Relaxed structures from a DFT study of S on N's site in Si2CN4 (Aea2)

They can include metastable forms and reference structures, such as a clean host or a free molecule. Learned potentials proposed many of the starting structures, and made any amorphous part.

A periodic cell (C24N95SSi48, charge +1), relaxed in r2SCAN:
168
Lattice="0 -13.9259 0 0 0 -14.5487 10.9346 -6.963 -7.2743" pbc="T T T"
C 10.832 -7.199 -21.533
S 10.368 -19.657 -21.079
N 10.239 -16.94 -21.059
Si 7.632 -18.061 -19.368
Si 8.746 -9.768 -19.406
Si 10.378 -16.688 -19.344
N 8.4 -8.126 -19.224
C 8.146 -6.95 -19.143
N 10.729 -15.089 -18.998
C 10.907 -13.899 -19.041
N 7.919 -5.771 -19.036
N 7.521 -10.721 -18.66
N 10.266 -10.106 -18.665
N 8.872 -17.112 -18.635
Si 8.707 -16.746 -16.955
Si 7.676 -11.102 -16.984
Si 4.937 -9.783 -16.976
Si 10.41 -9.77 -16.974
Si 5.978 -4.144 -16.966
C 10.924 -20.877 -16.748
N 8.319 -15.124 -16.706
C 8.183 -13.926 -16.748
N 8.045 -12.729 -16.734
N 5.285 -8.158 -16.689
N 10.769 -8.145 -16.707
C 5.439 -6.962 -16.731
N 5.587 -5.767 -16.71
N 7.495 -17.725 -16.218
N 10.23 -17.097 -16.219
N 6.159 -10.749 -16.232
N 3.423 -10.171 -16.224
N 8.894 -10.139 -16.234
N 4.765 -3.175 -16.216
Si 6.014 -11.122 -14.558
Si 3.297 -9.8 -14.555
Si 8.737 -9.788 -14.553
Si 7.658 -18.085 -14.544
Si 4.931 -16.748 -14.542
Si 10.392 -16.745 -14.541
Si 0.542 -10.875 -14.544
Si 2.239 -4.194 -14.549
N 0.024 -1.381 -14.46
N 5.294 -15.126 -14.266
N 10.767 -15.123 -14.272
C 5.465 -13.934 -14.312
C 10.932 -13.93 -14.315
N 5.63 -12.741 -14.296
N 2.87 -8.199 -14.274
N 8.35 -8.169 -14.281
C 2.775 -6.997 -14.315
C 8.191 -6.975 -14.308
N 2.674 -5.799 -14.294
N 8.032 -5.781 -14.274
N 6.143 -17.723 -13.795
N 8.875 -17.112 -13.799
N 2.049 -10.757 -13.795
N 7.524 -10.766 -13.807
N 4.791 -10.161 -13.799
N 10.254 -10.146 -13.809
N 0.701 -3.916 -13.789
N 3.41 -3.179 -13.797
Si 8.719 -16.76 -12.124
Si 2.192 -11.102 -12.102
Si 7.67 -11.124 -12.13
Si 4.94 -9.789 -12.125
Si 10.41 -9.801 -12.134
Si 0.546 -4.155 -12.087
Si 5.99 -4.153 -12.12
Si 3.272 -2.818 -12.12
N 2.882 -15.118 -11.872
C 2.714 -13.926 -11.893
C 8.202 -13.941 -11.874
N 2.527 -12.734 -11.872
N 5.306 -8.164 -11.867
C 5.455 -6.968 -11.887
N 8.368 -15.135 -11.833
N 8.041 -12.746 -11.847
N 10.803 -8.188 -11.838
N 5.602 -5.772 -11.847
N 0.146 -5.748 -11.737
N 7.506 -17.727 -11.369
N 10.233 -17.143 -11.377
N 6.154 -10.759 -11.379
N 0.673 -10.719 -11.378
N 3.42 -10.144 -11.377
N 8.887 -10.146 -11.389
N 2.058 -3.78 -11.367
N 4.784 -3.17 -11.372
Si 7.653 -18.098 -9.697
Si 10.37 -16.773 -9.716
Si 4.944 -16.74 -9.696
Si 0.516 -11.093 -9.695
Si 5.985 -11.104 -9.702
Si 3.256 -9.772 -9.701
Si 8.741 -9.806 -9.716
Si 2.216 -4.136 -9.69
C 5.475 -13.923 -9.454
N 0.143 -12.719 -9.463
C 2.738 -6.953 -9.464
C 8.246 -6.986 -9.453
N 10.771 -15.175 -9.405
N 5.326 -15.118 -9.432
N 5.628 -12.727 -9.414
N 8.495 -8.166 -9.384
N 2.884 -8.149 -9.445
N 2.592 -5.758 -9.426
N 8.019 -5.803 -9.448
N 2.034 -10.737 -8.955
N 7.496 -10.722 -8.958
N 10.236 -10.281 -8.976
N 4.769 -10.134 -8.952
N 0.694 -3.778 -8.96
N 6.152 -17.719 -8.937
N 8.879 -17.14 -8.933
N 3.429 -3.161 -8.95
Si 8.682 -16.704 -7.278
Si 2.192 -11.107 -7.279
Si 7.646 -11.086 -7.289
Si 10.415 -10.017 -7.316
Si 4.915 -9.769 -7.277
Si 0.537 -4.149 -7.286
Si 5.992 -4.14 -7.259
Si 3.267 -2.809 -7.275
N 8.236 -15.101 -7.058
C 8.144 -13.9 -7.065
N 2.883 -15.117 -6.999
C 2.728 -13.923 -7.039
N 2.571 -12.729 -7.018
N 8.052 -12.701 -7.015
N 5.28 -8.144 -7.01
C 5.451 -6.952 -7.026
N 0.163 -5.773 -7.024
N 5.627 -5.761 -6.979
N 7.521 -17.72 -6.505
N 0.677 -10.756 -6.525
N 6.153 -10.716 -6.527
N 3.408 -10.143 -6.523
N 8.906 -10.145 -6.539
N 2.054 -3.791 -6.538
N 4.783 -3.157 -6.519
Si 0.527 -11.136 -4.856
Si 6 -11.086 -4.853
Si 2.214 -4.158 -4.868
Si 4.916 -16.717 -4.842
Si 3.253 -9.789 -4.845
N 5.277 -15.093 -4.572
C 5.46 -13.902 -4.612
N 0.168 -12.76 -4.573
N 5.642 -12.711 -4.592
N 2.863 -8.172 -4.563
C 2.736 -6.974 -4.612
N 2.609 -5.776 -4.596
C 0.016 -0.029 -4.604
N 6.129 -17.677 -4.085
N 2.041 -10.775 -4.093
N 4.776 -10.133 -4.102
N 0.691 -3.824 -4.122
N 3.404 -3.17 -4.1
Si 0.562 -4.218 -2.463
Si 2.205 -11.135 -2.423
Si 3.253 -2.832 -2.422
C 2.691 -13.95 -2.154
C 0.035 -7.026 -2.195
N 0.244 -5.843 -2.185
N 2.852 -15.141 -2.138
N 2.507 -12.758 -2.089
N 0.675 -10.757 -1.669
N 2.045 -3.815 -1.671

A periodic cell (C24N95SSi48, charge -1), relaxed in r2SCAN:
168
Lattice="0 -13.9259 0 0 0 -14.5487 10.9346 -6.963 -7.2743" pbc="T T T"
S 10.368 -19.715 -21.172
N 10.282 -16.766 -21.088
Si 7.652 -18.101 -19.384
Si 10.378 -16.705 -19.377
Si 8.769 -9.768 -19.405
N 8.429 -8.145 -19.135
C 8.14 -6.975 -19.123
N 7.812 -5.82 -19.031
N 10.658 -15.117 -18.852
C 10.895 -13.942 -18.918
N 7.529 -10.727 -18.654
N 10.275 -10.155 -18.657
N 6.145 -17.675 -18.63
N 8.88 -17.16 -18.633
Si 8.711 -16.769 -16.967
Si 7.673 -11.113 -16.98
Si 4.92 -9.792 -16.956
Si 10.414 -9.783 -16.978
Si 5.981 -4.15 -16.966
C 8.17 -13.946 -16.752
C 10.927 -6.959 -16.754
N 8.304 -15.143 -16.712
N 8.03 -12.747 -16.733
N 5.289 -8.165 -16.69
N 10.771 -8.156 -16.711
C 5.439 -6.968 -16.729
N 5.585 -5.772 -16.705
N 7.495 -17.73 -16.206
N 10.224 -17.114 -16.204
N 6.157 -10.754 -16.223
N 3.409 -10.164 -16.213
N 8.899 -10.158 -16.224
N 4.765 -3.19 -16.205
Si 7.652 -18.082 -14.532
Si 4.912 -16.76 -14.53
Si 10.385 -16.757 -14.534
Si 0.399 -11.102 -14.475
Si 5.994 -11.127 -14.548
Si 3.225 -9.842 -14.533
Si 8.733 -9.797 -14.548
Si 2.234 -4.228 -14.536
C 1.135 -14.572 -14.396
N 0.35 -1.546 -14.42
N 5.307 -15.141 -14.261
N 10.758 -15.129 -14.272
C 5.466 -13.947 -14.305
C 10.929 -13.936 -14.311
N 5.643 -12.756 -14.288
N 2.861 -8.213 -14.25
N 8.363 -8.17 -14.287
C 2.815 -7.012 -14.321
C 8.198 -6.975 -14.306
N 2.795 -5.806 -14.333
N 8.035 -5.782 -14.264
N 6.136 -17.731 -13.784
N 8.871 -17.112 -13.783
N 2.006 -10.797 -13.797
N 7.509 -10.757 -13.794
N 4.761 -10.18 -13.798
N 10.246 -10.158 -13.795
N 0.676 -4.077 -13.783
N 3.393 -3.185 -13.78
Si 8.723 -16.762 -12.103
Si 2.162 -11.135 -12.127
Si 7.666 -11.111 -12.114
Si 4.913 -9.806 -12.127
Si 10.409 -9.804 -12.118
Si 0.548 -4.225 -12.076
Si 5.988 -4.157 -12.105
Si 3.259 -2.812 -12.106
C 8.204 -13.933 -11.874
N 5.291 -8.173 -11.885
N 10.802 -8.186 -11.856
C 5.453 -6.979 -11.892
N 2.913 -15.124 -11.783
N 8.371 -15.126 -11.845
C 2.721 -13.933 -11.832
N 2.556 -12.742 -11.777
N 8.042 -12.737 -11.844
N 5.616 -5.785 -11.841
N 0.192 -5.796 -11.606
N 7.5 -17.717 -11.356
N 10.23 -17.147 -11.361
N 6.148 -10.752 -11.369
N 0.683 -10.697 -11.358
N 3.404 -10.164 -11.377
N 8.889 -10.142 -11.372
N 2.059 -3.802 -11.361
N 4.778 -3.182 -11.362
Si 7.667 -18.084 -9.677
Si 10.399 -16.806 -9.678
Si 4.939 -16.738 -9.69
Si 0.514 -11.095 -9.703
Si 5.99 -11.094 -9.69
Si 3.245 -9.79 -9.708
Si 8.757 -9.794 -9.688
Si 2.216 -4.147 -9.686
N 10.795 -15.182 -9.464
C 5.473 -13.916 -9.452
C 2.741 -6.962 -9.451
N 7.987 -5.8 -9.466
N 5.305 -15.109 -9.434
N 0.147 -12.728 -9.449
N 5.643 -12.723 -9.408
N 2.883 -8.159 -9.444
N 8.502 -8.155 -9.389
C 8.253 -6.974 -9.443
N 2.604 -5.765 -9.394
N 10.233 -10.291 -8.953
N 6.155 -17.7 -8.934
N 8.878 -17.113 -8.929
N 2.028 -10.743 -8.938
N 7.496 -10.707 -8.945
N 4.761 -10.136 -8.945
N 0.698 -3.782 -8.944
N 3.425 -3.169 -8.94
Si 8.72 -16.686 -7.259
Si 2.191 -11.105 -7.267
Si 7.673 -11.069 -7.273
Si 10.477 -9.982 -7.284
Si 4.919 -9.76 -7.271
Si 0.534 -4.152 -7.274
Si 6.009 -4.119 -7.255
Si 3.266 -2.815 -7.267
N 8.131 -15.096 -7.114
C 8.098 -13.894 -7.082
N 2.87 -15.122 -7.001
C 2.718 -13.926 -7.034
N 2.564 -12.732 -7.007
N 8.049 -12.688 -6.996
N 5.262 -8.128 -7.017
C 5.443 -6.935 -7.036
N 0.165 -5.78 -7.016
N 5.612 -5.744 -6.999
N 7.519 -17.692 -6.499
N 0.677 -10.754 -6.511
N 6.165 -10.693 -6.52
N 3.415 -10.148 -6.511
N 8.928 -10.126 -6.535
N 2.049 -3.793 -6.527
N 4.779 -3.157 -6.513
Si 2.212 -4.16 -4.855
Si 4.926 -16.728 -4.835
Si 0.526 -11.126 -4.836
Si 6.009 -11.082 -4.85
Si 3.255 -9.802 -4.829
N 5.263 -15.092 -4.582
C 5.453 -13.903 -4.624
N 0.175 -12.76 -4.593
N 5.641 -12.712 -4.613
N 2.885 -8.175 -4.573
C 2.736 -6.98 -4.617
N 2.587 -5.785 -4.605
C 0.019 -0.028 -4.612
N 2.032 -10.758 -4.08
N 4.778 -10.142 -4.088
N 0.691 -3.822 -4.108
N 3.417 -3.199 -4.093
Si 2.176 -11.135 -2.393
Si 0.555 -4.215 -2.44
Si 3.252 -2.837 -2.414
N 2.892 -15.139 -2.22
C 2.741 -13.944 -2.217
N 2.621 -12.747 -2.202
C 0.048 -7.034 -2.219
N 0.247 -5.846 -2.197
N 2.046 -3.82 -1.66
N 0.673 -10.786 -1.643

A periodic cell (C24N95SSi48, atomic moments summing to 0.6 μB), relaxed in r2SCAN:
168
Lattice="0 -13.9259 0 0 0 -14.5487 10.9346 -6.963 -7.2743" pbc="T T T"
S 10.473 -19.795 -21.201
N 10.253 -16.955 -21.07
Si 7.644 -18.06 -19.383
Si 10.39 -16.71 -19.37
Si 8.755 -9.756 -19.412
N 8.404 -8.127 -19.152
C 8.162 -6.946 -19.135
N 7.922 -5.768 -19.063
N 10.752 -15.109 -19.002
C 10.917 -13.916 -19.036
N 7.525 -10.718 -18.662
N 10.264 -10.121 -18.658
N 8.878 -17.111 -18.641
Si 8.72 -16.743 -16.966
Si 7.676 -11.097 -16.989
Si 4.934 -9.781 -16.975
Si 10.41 -9.773 -16.977
Si 5.986 -4.139 -16.969
C 10.932 -20.88 -16.74
N 8.339 -15.118 -16.706
C 8.192 -13.922 -16.748
N 8.042 -12.726 -16.732
N 5.298 -8.156 -16.7
N 10.781 -8.149 -16.703
C 5.455 -6.96 -16.735
N 5.61 -5.766 -16.709
N 7.503 -17.711 -16.219
N 10.236 -17.1 -16.22
N 6.16 -10.747 -16.233
N 3.421 -10.154 -16.224
N 8.894 -10.137 -16.232
N 4.766 -3.183 -16.217
C 0.475 -14.132 -14.561
Si 6.007 -11.12 -14.56
Si 8.734 -9.787 -14.554
Si 7.661 -18.075 -14.545
Si 4.924 -16.754 -14.544
Si 10.396 -16.746 -14.544
Si 0.504 -11.025 -14.524
Si 3.27 -9.811 -14.549
Si 2.215 -4.19 -14.545
N 0.218 -1.397 -14.545
N 5.299 -15.13 -14.274
N 10.773 -15.122 -14.278
C 5.465 -13.938 -14.316
N 5.634 -12.744 -14.297
N 2.883 -8.197 -14.263
N 8.354 -8.164 -14.281
C 2.766 -6.998 -14.308
C 8.197 -6.969 -14.312
N 2.653 -5.8 -14.289
N 8.04 -5.774 -14.283
N 6.146 -17.719 -13.795
N 8.879 -17.106 -13.798
N 2.044 -10.781 -13.801
N 7.519 -10.761 -13.807
N 4.783 -10.164 -13.804
N 10.248 -10.145 -13.805
N 0.683 -3.929 -13.788
N 3.41 -3.191 -13.795
Si 8.727 -16.756 -12.12
Si 2.191 -11.118 -12.115
Si 7.667 -11.115 -12.129
Si 4.933 -9.792 -12.131
Si 10.407 -9.797 -12.127
Si 0.535 -4.168 -12.097
Si 5.994 -4.151 -12.119
Si 3.264 -2.823 -12.123
N 2.895 -15.123 -11.857
C 2.725 -13.931 -11.875
C 8.209 -13.933 -11.88
N 8.047 -12.739 -11.854
N 5.307 -8.166 -11.867
N 10.802 -8.179 -11.855
C 5.462 -6.971 -11.892
N 5.617 -5.776 -11.857
N 8.373 -15.127 -11.844
N 2.558 -12.738 -11.828
N 0.144 -5.762 -11.714
N 7.507 -17.717 -11.369
N 10.238 -17.139 -11.373
N 6.15 -10.758 -11.381
N 0.679 -10.732 -11.376
N 3.416 -10.145 -11.382
N 8.884 -10.142 -11.387
N 2.054 -3.79 -11.37
N 4.78 -3.179 -11.373
Si 7.663 -18.086 -9.693
Si 10.4 -16.788 -9.7
Si 4.94 -16.739 -9.698
Si 0.521 -11.097 -9.7
Si 5.991 -11.099 -9.701
Si 3.257 -9.777 -9.707
Si 8.746 -9.799 -9.706
Si 2.209 -4.141 -9.694
C 5.467 -13.918 -9.461
C 2.736 -6.957 -9.459
C 8.24 -6.975 -9.458
N 8.01 -5.792 -9.454
N 10.812 -15.181 -9.427
N 5.31 -15.113 -9.437
N 0.148 -12.722 -9.439
N 5.627 -12.724 -9.423
N 2.886 -8.153 -9.44
N 8.473 -8.158 -9.408
N 2.588 -5.762 -9.417
N 2.038 -10.74 -8.953
N 7.497 -10.719 -8.955
N 10.227 -10.27 -8.966
N 4.769 -10.134 -8.955
N 0.69 -3.782 -8.953
N 6.156 -17.704 -8.941
N 8.888 -17.123 -8.938
N 3.424 -3.168 -8.95
Si 8.712 -16.702 -7.274
Si 2.198 -11.102 -7.278
Si 7.67 -11.066 -7.281
Si 10.457 -9.895 -7.307
Si 4.926 -9.763 -7.28
Si 0.534 -4.145 -7.28
Si 5.999 -4.129 -7.263
Si 3.266 -2.81 -7.275
N 8.275 -15.089 -7.055
C 8.164 -13.889 -7.065
N 2.881 -15.114 -7.009
C 2.729 -13.92 -7.041
N 2.576 -12.724 -7.014
N 8.045 -12.691 -7.017
N 5.287 -8.136 -7.021
C 0 -6.965 -7.04
C 5.455 -6.943 -7.038
N 0.162 -5.771 -7.015
N 5.622 -5.75 -6.995
N 7.518 -17.697 -6.512
N 0.682 -10.752 -6.526
N 6.159 -10.709 -6.528
N 3.416 -10.136 -6.526
N 8.916 -10.113 -6.542
N 2.05 -3.785 -6.534
N 4.779 -3.158 -6.52
Si 0.532 -11.124 -4.853
Si 6.007 -11.082 -4.856
Si 2.208 -4.149 -4.862
Si 4.92 -16.719 -4.842
Si 3.26 -9.783 -4.847
N 5.282 -15.091 -4.584
C 5.461 -13.9 -4.62
N 0.181 -12.753 -4.587
N 5.641 -12.709 -4.599
N 2.887 -8.16 -4.581
C 2.743 -6.964 -4.619
N 2.6 -5.768 -4.597
C 0.022 -0.021 -4.613
N 6.138 -17.675 -4.088
N 2.04 -10.75 -4.097
N 4.779 -10.132 -4.103
N 0.685 -3.819 -4.117
N 3.408 -3.172 -4.099
Si 2.209 -11.13 -2.424
Si 0.546 -4.205 -2.449
Si 3.249 -2.833 -2.417
C 2.739 -13.944 -2.192
N 2.617 -12.745 -2.191
C 0.047 -7.027 -2.205
N 0.227 -5.838 -2.196
N 2.876 -15.139 -2.145
N 0.686 -10.793 -1.667
N 2.044 -3.824 -1.674

A periodic cell (C12N47SSi24, charge +1), relaxed in r2SCAN:
84
Lattice="10.9346 0 0 5.4673 -6.963 -7.2743 5.4673 6.963 -7.2743" pbc="T T T"
C 16.391 -0.002 -14.296
N 19.34 -1.197 -11.978
N 13.724 -1.229 -11.88
C 13.635 -0.029 -11.908
C 19.176 -0.005 -11.918
N 13.523 1.172 -11.884
N 19.022 1.188 -11.813
Si 13.134 -4.202 -9.717
Si 7.713 -4.071 -9.715
Si 10.462 -2.805 -9.725
Si 15.818 -2.734 -9.738
Si 11.458 2.813 -9.7
Si 16.987 2.824 -9.709
Si 14.203 4.101 -9.683
Si 8.759 4.204 -9.698
N 10.854 -1.187 -9.476
N 15.928 -1.082 -9.472
C 10.934 0.015 -9.475
C 16.337 0.052 -9.468
N 11.007 1.216 -9.413
N 16.722 1.19 -9.399
N 17.163 -3.529 -8.981
N 8.95 -3.146 -8.961
N 12.987 3.121 -8.951
N 10.281 3.839 -8.958
N 11.649 -3.782 -8.946
N 14.388 -3.298 -8.941
N 7.538 3.242 -8.949
N 15.73 3.736 -8.938
S 16.075 -5.876 -7.968
Si 11.472 -4.16 -7.275
Si 6.074 -3.877 -7.333
Si 14.19 -2.871 -7.283
Si 8.787 -2.807 -7.284
Si 13.104 2.742 -7.277
Si 7.731 2.784 -7.302
Si 15.879 3.899 -7.251
Si 10.414 4.157 -7.27
C 16.267 6.681 -7.186
C 13.613 -0.074 -7.055
C 8.262 -0.02 -7.072
N 8.211 1.18 -7.111
N 11.026 -5.764 -7.028
N 13.789 -1.265 -7.038
N 8.304 -1.225 -6.976
N 13.429 1.114 -7.011
N 10.811 5.763 -6.949
N 5.344 5.564 -6.82
N 13.005 -3.859 -6.529
N 7.553 -3.813 -6.529
N 10.283 -3.151 -6.519
N 15.729 -3.165 -6.509
N 6.195 3.009 -6.526
N 11.611 3.153 -6.532
N 14.364 3.663 -6.526
N 8.889 3.794 -6.535
Si 8.726 4.135 -4.864
Si 14.222 4.124 -4.871
Si 7.69 -4.165 -4.832
Si 13.161 -4.159 -4.842
Si 4.947 -2.825 -4.821
Si 10.423 -2.802 -4.838
Si 6.02 2.754 -4.826
Si 11.466 2.828 -4.85
N 5.389 -1.228 -4.571
N 10.772 -1.174 -4.555
C 5.487 -0.029 -4.56
C 10.927 0.022 -4.567
N 5.583 1.169 -4.485
N 11.074 1.219 -4.507
N 6.161 -3.82 -4.113
N 11.646 -3.777 -4.104
N 3.427 -3.16 -4.096
N 8.905 -3.186 -4.094
N 7.541 3.127 -4.116
N 12.989 3.198 -4.111
N 4.811 3.78 -4.128
N 10.257 3.827 -4.121
N 2.939 -1.117 -2.204
C 8.132 -0.071 -2.195
C 2.732 0.071 -2.198
N 7.893 1.105 -2.234
N 8.388 -1.245 -2.075
N 2.502 1.255 -2.123

A periodic cell (C12N47SSi24, charge +1), relaxed in r2SCAN:
84
Lattice="10.9346 0 0 5.4673 -6.963 -7.2743 5.4673 6.963 -7.2743" pbc="T T T"
C 16.382 0.029 -14.311
N 19.303 -1.228 -12.028
C 19.135 -0.037 -11.947
N 13.807 -1.077 -11.787
C 13.777 0.13 -11.778
N 18.984 1.155 -11.828
N 13.729 1.341 -11.752
Si 7.697 -4.114 -9.709
Si 13.115 -4.149 -9.712
Si 10.408 -2.807 -9.716
Si 15.847 -2.81 -9.685
Si 11.426 2.826 -9.701
Si 16.943 2.784 -9.704
Si 8.716 4.173 -9.714
Si 14.168 4.159 -9.662
N 10.833 -1.19 -9.508
C 10.915 0.013 -9.51
N 10.997 1.215 -9.462
C 16.444 -0.03 -9.394
N 16.67 1.152 -9.393
N 16.228 -1.215 -9.319
N 12.944 3.153 -8.952
N 15.669 3.677 -8.95
N 10.225 3.823 -8.952
N 11.606 -3.788 -8.947
N 17.096 -3.793 -8.946
N 14.347 -3.218 -8.943
N 8.885 -3.111 -8.945
N 7.493 3.234 -8.943
Si 11.437 -4.139 -7.266
Si 6.094 -3.965 -7.271
Si 14.179 -2.891 -7.269
Si 8.798 -2.696 -7.274
Si 13.019 2.706 -7.288
Si 7.68 2.905 -7.266
Si 15.747 3.906 -7.282
Si 10.39 4.194 -7.275
N 13.275 1.054 -7.098
N 15.865 5.645 -7.083
N 10.944 -5.728 -6.992
N 8.456 -1.072 -7.038
C 13.582 -0.108 -7.044
C 8.279 0.119 -7.029
N 8.108 1.309 -6.958
N 10.883 5.787 -7.018
C 5.535 6.645 -7.045
S 6.617 -6.129 -6.859
N 13.887 -1.27 -6.934
N 12.974 -3.861 -6.525
N 7.558 -3.622 -6.48
N 15.691 -3.302 -6.504
N 10.283 -3.095 -6.509
N 6.145 3.203 -6.514
N 11.542 3.15 -6.519
N 14.291 3.559 -6.503
N 8.846 3.938 -6.521
Si 14.162 4.086 -4.87
Si 13.123 -4.19 -4.841
Si 7.727 -4.035 -4.796
Si 4.924 -2.837 -4.84
Si 10.443 -2.754 -4.822
Si 5.997 2.816 -4.836
Si 11.403 2.846 -4.832
Si 8.705 4.252 -4.829
N 5.302 -1.204 -4.695
C 5.489 -0.013 -4.673
C 10.962 0.039 -4.553
N 5.683 1.176 -4.61
N 10.942 -1.168 -4.54
N 10.991 1.244 -4.491
N 6.168 -3.772 -4.098
N 11.605 -3.815 -4.098
N 3.409 -3.199 -4.106
N 8.895 -3.014 -4.08
N 7.496 3.246 -4.099
N 12.922 3.208 -4.089
N 4.742 3.75 -4.105
N 10.219 3.861 -4.092
C 2.804 0.046 -2.276
N 2.72 1.25 -2.263
N 2.884 -1.154 -2.211
N 8.003 1.175 -2.237
C 8.181 -0.012 -2.146
N 8.368 -1.197 -1.988

A periodic cell (C12N47SSi24, charge -1), relaxed in r2SCAN:
84
Lattice="10.9346 0 0 5.4673 -6.963 -7.2743 5.4673 6.963 -7.2743" pbc="T T T"
C 16.399 0.058 -14.324
C 19.08 0.024 -11.853
N 13.9 -1.133 -11.793
N 19.377 -1.144 -11.845
C 13.685 0.055 -11.838
N 13.499 1.244 -11.783
N 18.747 1.178 -11.784
Si 7.669 -4.131 -9.682
Si 13.163 -4.087 -9.675
Si 10.407 -2.775 -9.69
Si 15.899 -2.811 -9.681
Si 16.938 2.817 -9.715
Si 11.462 2.888 -9.7
Si 8.712 4.148 -9.698
Si 14.213 4.191 -9.694
N 16.332 -1.196 -9.467
C 16.446 0.001 -9.49
C 10.934 0.056 -9.481
N 11.144 1.243 -9.45
N 16.565 1.198 -9.453
N 10.723 -1.132 -9.446
N 17.097 -3.781 -8.926
N 11.644 -3.713 -8.935
N 8.9 -3.167 -8.941
N 14.372 -3.109 -8.931
N 7.504 3.179 -8.928
N 12.963 3.275 -8.937
N 15.696 3.725 -8.948
N 10.223 3.811 -8.927
Si 11.488 -4.084 -7.264
Si 8.712 -2.828 -7.266
Si 14.195 -2.692 -7.262
Si 7.698 2.788 -7.255
Si 13.149 2.915 -7.268
Si 15.946 4.015 -7.279
Si 10.38 4.199 -7.262
Si 5.886 -4.075 -7.206
N 5.836 5.479 -7.154
N 13.59 -1.109 -7.117
C 8.285 0.002 -7.05
C 13.579 0.095 -7.076
C 6.587 6.411 -7.111
N 11.132 -5.718 -7.022
N 8.342 -1.199 -6.997
N 8.248 1.208 -7.044
N 13.548 1.3 -6.984
N 10.735 5.831 -7.024
S 15.863 -5.718 -6.608
N 7.487 -3.775 -6.519
N 12.999 -3.716 -6.512
N 10.238 -3.155 -6.517
N 15.758 -2.787 -6.541
N 6.146 2.957 -6.5
N 11.635 3.268 -6.515
N 8.866 3.831 -6.507
N 14.398 3.864 -6.522
Si 13.126 -4.138 -4.853
Si 7.644 -4.106 -4.845
Si 10.392 -2.774 -4.846
Si 4.91 -2.725 -4.826
Si 6.029 2.796 -4.794
Si 11.488 2.871 -4.846
Si 8.747 4.202 -4.828
Si 14.236 4.191 -4.836
N 10.752 -1.141 -4.606
C 10.952 0.046 -4.634
N 11.151 1.234 -4.614
C 5.438 0.037 -4.381
N 5.711 1.209 -4.351
N 5.158 -1.13 -4.315
N 6.161 -3.67 -4.082
N 11.619 -3.72 -4.096
N 3.423 -3.217 -4.09
N 8.878 -3.128 -4.099
N 7.533 3.241 -4.079
N 12.996 3.239 -4.09
N 4.811 3.811 -4.095
N 10.257 3.803 -4.087
N 2.846 -1.193 -2.23
C 2.726 0.006 -2.24
C 8.268 0.06 -2.169
N 2.625 1.207 -2.241
N 8.051 1.245 -2.171
N 8.474 -1.129 -2.129
